Relaxed structures: Ni3Sn

A uniaxial stress strained Ni3Sn along [1-100]. Positive strain is tensile. The atoms and the rest of the lattice relaxed, so that the only stress is the imposed one.

Ni3Sn (P63/mmc), relaxed in HSEsol+SOC (our DFT code):
{"group": "P6_3/mmc", "cell": {"a": 5.174, "c": 4.172}, "sites": [["Ni", "6h", 0.161, 0.322, 0.25], ["Sn", "2d", "1/3", "2/3", 0.75]]}

Ni3Sn (P63/mmc), -2.4% uniaxial strain along [1-100], relaxed in r2SCAN (our DFT code):
{"group": "Cmcm", "cell": {"a": 5.295, "b": 8.866, "c": 4.23}, "sites": [["Ni", "4c", 0, 0.1594, 0.75], ["Ni", "8g", 0.2387, 0.0813, 0.25], ["Sn", "4c", 0, 0.335, 0.25]]}

Ni3Sn (P63/mmc), -2.4% uniaxial strain along [1-100], relaxed in PBEsol (our DFT code):
{"group": "Cmcm", "cell": {"a": 5.281, "b": 8.842, "c": 4.216}, "sites": [["Ni", "4c", 0, 0.1596, 0.75], ["Ni", "8g", 0.2387, 0.0813, 0.25], ["Sn", "4c", 0, 0.335, 0.25]]}

Ni3Sn (P63/mmc), -2.4% uniaxial strain along [1-100], relaxed in r2SCAN+SOC (our DFT code):
{"group": "Cmcm", "cell": {"a": 5.299, "b": 8.87, "c": 4.224}, "sites": [["Ni", "4c", 0, 0.1593, 0.75], ["Ni", "8g", 0.2386, 0.0813, 0.25], ["Sn", "4c", 0, 0.3351, 0.25]]}

Ni3Sn (P63/mmc), -2.4% uniaxial strain along [1-100], relaxed in HSEsol+SOC (our DFT code):
{"group": "Cmcm", "cell": {"a": 5.226, "b": 8.748, "c": 4.193}, "sites": [["Ni", "4c", 0, 0.1605, 0.75], ["Ni", "8g", 0.241, 0.0822, 0.25], ["Sn", "4c", 0, 0.335, 0.25]]}

Ni3Sn (P63/mmc), -2.4% uniaxial strain along [1-100], relaxed in HSE06 (our DFT code):
{"group": "Cmcm", "cell": {"a": 5.28, "b": 8.838, "c": 4.237}, "sites": [["Ni", "4c", 0, 0.1606, 0.75], ["Ni", "8g", 0.2412, 0.0822, 0.25], ["Sn", "4c", 0, 0.335, 0.25]]}

Ni3Sn (P63/mmc), -1.2% uniaxial strain along [1-100], relaxed in r2SCAN (our DFT code):
{"group": "Cmcm", "cell": {"a": 5.268, "b": 8.975, "c": 4.22}, "sites": [["Ni", "4c", 0, 0.1595, 0.75], ["Ni", "8g", 0.239, 0.0805, 0.25], ["Sn", "4c", 0, 0.3342, 0.25]]}

Ni3Sn (P63/mmc), -1.2% uniaxial strain along [1-100], relaxed in PBEsol (our DFT code):
{"group": "Cmcm", "cell": {"a": 5.254, "b": 8.951, "c": 4.205}, "sites": [["Ni", "4c", 0, 0.1596, 0.75], ["Ni", "8g", 0.239, 0.0805, 0.25], ["Sn", "4c", 0, 0.3342, 0.25]]}

Ni3Sn (P63/mmc), -1.2% uniaxial strain along [1-100], relaxed in r2SCAN+SOC (our DFT code):
{"group": "Cmcm", "cell": {"a": 5.271, "b": 8.979, "c": 4.213}, "sites": [["Ni", "4c", 0, 0.1594, 0.75], ["Ni", "8g", 0.2388, 0.0805, 0.25], ["Sn", "4c", 0, 0.3342, 0.25]]}

Ni3Sn (P63/mmc), -1.2% uniaxial strain along [1-100], relaxed in HSEsol+SOC (our DFT code):
{"group": "Cmcm", "cell": {"a": 5.198, "b": 8.855, "c": 4.183}, "sites": [["Ni", "4c", 0, 0.1608, 0.75], ["Ni", "8g", 0.2412, 0.0813, 0.25], ["Sn", "4c", 0, 0.3342, 0.25]]}

Ni3Sn (P63/mmc), -1.2% uniaxial strain along [1-100], relaxed in HSE06 (our DFT code):
{"group": "Cmcm", "cell": {"a": 5.252, "b": 8.946, "c": 4.227}, "sites": [["Ni", "4c", 0, 0.1609, 0.75], ["Ni", "8g", 0.2414, 0.0814, 0.25], ["Sn", "4c", 0, 0.3341, 0.25]]}

Ni3Sn (P63/mmc), +1.2% uniaxial strain along [1-100], relaxed in r2SCAN (our DFT code):
{"group": "Cmcm", "cell": {"a": 5.225, "b": 9.194, "c": 4.195}, "sites": [["Ni", "4c", 0, 0.1593, 0.75], ["Ni", "8g", 0.2395, 0.079, 0.25], ["Sn", "4c", 0, 0.3326, 0.25]]}

Ni3Sn (P63/mmc), +1.2% uniaxial strain along [1-100], relaxed in PBEsol (our DFT code):
{"group": "Cmcm", "cell": {"a": 5.211, "b": 9.168, "c": 4.181}, "sites": [["Ni", "4c", 0, 0.1593, 0.75], ["Ni", "8g", 0.2396, 0.079, 0.25], ["Sn", "4c", 0, 0.3325, 0.25]]}

Ni3Sn (P63/mmc), +1.2% uniaxial strain along [1-100], relaxed in r2SCAN+SOC (our DFT code):
{"group": "Cmcm", "cell": {"a": 5.226, "b": 9.197, "c": 4.189}, "sites": [["Ni", "4c", 0, 0.1593, 0.75], ["Ni", "8g", 0.2394, 0.079, 0.25], ["Sn", "4c", 0, 0.3326, 0.25]]}

Ni3Sn (P63/mmc), +1.2% uniaxial strain along [1-100], relaxed in HSEsol+SOC (our DFT code):
{"group": "Cmcm", "cell": {"a": 5.153, "b": 9.07, "c": 4.16}, "sites": [["Ni", "4c", 0, 0.1612, 0.75], ["Ni", "8g", 0.2417, 0.0797, 0.25], ["Sn", "4c", 0, 0.3326, 0.25]]}

Ni3Sn (P63/mmc), +1.2% uniaxial strain along [1-100], relaxed in HSE06 (our DFT code):
{"group": "Cmcm", "cell": {"a": 5.207, "b": 9.164, "c": 4.204}, "sites": [["Ni", "4c", 0, 0.1613, 0.75], ["Ni", "8g", 0.2418, 0.0798, 0.25], ["Sn", "4c", 0, 0.3326, 0.25]]}

Ni3Sn (P63/mmc), +2.4% uniaxial strain along [1-100], relaxed in r2SCAN (our DFT code):
{"group": "Cmcm", "cell": {"a": 5.208, "b": 9.303, "c": 4.182}, "sites": [["Ni", "4c", 0, 0.1591, 0.75], ["Ni", "8g", 0.2397, 0.0783, 0.25], ["Sn", "4c", 0, 0.3318, 0.25]]}

Ni3Sn (P63/mmc), +2.4% uniaxial strain along [1-100], relaxed in PBEsol (our DFT code):
{"group": "Cmcm", "cell": {"a": 5.193, "b": 9.277, "c": 4.167}, "sites": [["Ni", "4c", 0, 0.159, 0.75], ["Ni", "8g", 0.2398, 0.0784, 0.25], ["Sn", "4c", 0, 0.3317, 0.25]]}

Ni3Sn (P63/mmc), +2.4% uniaxial strain along [1-100], relaxed in BEEF-vdW (VASP):
{"group": "Cmcm", "cell": {"a": 5.297, "b": 9.46, "c": 4.252}, "sites": [["Ni", "4c", 0, 0.1596, 0.75], ["Ni", "8g", 0.2402, 0.0784, 0.25], ["Sn", "4c", 0, 0.3318, 0.25]]}

Ni3Sn (P63/mmc), +2.4% uniaxial strain along [1-100], relaxed in r2SCAN+SOC (our DFT code):
{"group": "Cmcm", "cell": {"a": 5.208, "b": 9.306, "c": 4.176}, "sites": [["Ni", "4c", 0, 0.1591, 0.75], ["Ni", "8g", 0.2396, 0.0782, 0.25], ["Sn", "4c", 0, 0.3318, 0.25]]}

Ni3Sn (P63/mmc), +2.4% uniaxial strain along [1-100], relaxed in HSEsol+SOC (our DFT code):
{"group": "Cmcm", "cell": {"a": 5.135, "b": 9.178, "c": 4.147}, "sites": [["Ni", "4c", 0, 0.1614, 0.75], ["Ni", "8g", 0.2419, 0.0789, 0.25], ["Sn", "4c", 0, 0.3319, 0.25]]}

Ni3Sn (P63/mmc), +2.4% uniaxial strain along [1-100], relaxed in HSE06 (our DFT code):
{"group": "Cmcm", "cell": {"a": 5.189, "b": 9.272, "c": 4.191}, "sites": [["Ni", "4c", 0, 0.1615, 0.75], ["Ni", "8g", 0.242, 0.079, 0.25], ["Sn", "4c", 0, 0.332, 0.25]]}

Ni3Sn (P63/mmc), +2.4% uniaxial strain along [1-100], other dimensions held, relaxed in r2SCAN (our DFT code):
{"group": "Cmcm", "cell": {"a": 5.245, "b": 9.303, "c": 4.208}, "sites": [["Ni", "4c", 0, 0.159, 0.75], ["Ni", "8g", 0.2393, 0.0786, 0.25], ["Sn", "4c", 0, 0.3322, 0.25]]}

Ni3Sn (P63/mmc), +2.4% uniaxial strain along [1-100], other dimensions held, relaxed in PBEsol (our DFT code):
{"group": "Cmcm", "cell": {"a": 5.231, "b": 9.277, "c": 4.194}, "sites": [["Ni", "4c", 0, 0.1589, 0.75], ["Ni", "8g", 0.2394, 0.0786, 0.25], ["Sn", "4c", 0, 0.3322, 0.25]]}

Ni3Sn (P63/mmc), +2.4% uniaxial strain along [1-100], other dimensions held, relaxed in r2SCAN+SOC (our DFT code):
{"group": "Cmcm", "cell": {"a": 5.247, "b": 9.306, "c": 4.201}, "sites": [["Ni", "4c", 0, 0.159, 0.75], ["Ni", "8g", 0.2392, 0.0785, 0.25], ["Sn", "4c", 0, 0.3322, 0.25]]}

Ni3Sn (P63/mmc), +2.4% uniaxial strain along [1-100], other dimensions held, relaxed in HSEsol+SOC (our DFT code):
{"group": "Cmcm", "cell": {"a": 5.175, "b": 9.178, "c": 4.171}, "sites": [["Ni", "4c", 0, 0.1612, 0.75], ["Ni", "8g", 0.2416, 0.0793, 0.25], ["Sn", "4c", 0, 0.3323, 0.25]]}

Ni3Sn (P63/mmc), +2.4% uniaxial strain along [1-100], other dimensions held, relaxed in HSE06 (our DFT code):
{"group": "Cmcm", "cell": {"a": 5.228, "b": 9.272, "c": 4.216}, "sites": [["Ni", "4c", 0, 0.1613, 0.75], ["Ni", "8g", 0.2418, 0.0794, 0.25], ["Sn", "4c", 0, 0.3324, 0.25]]}
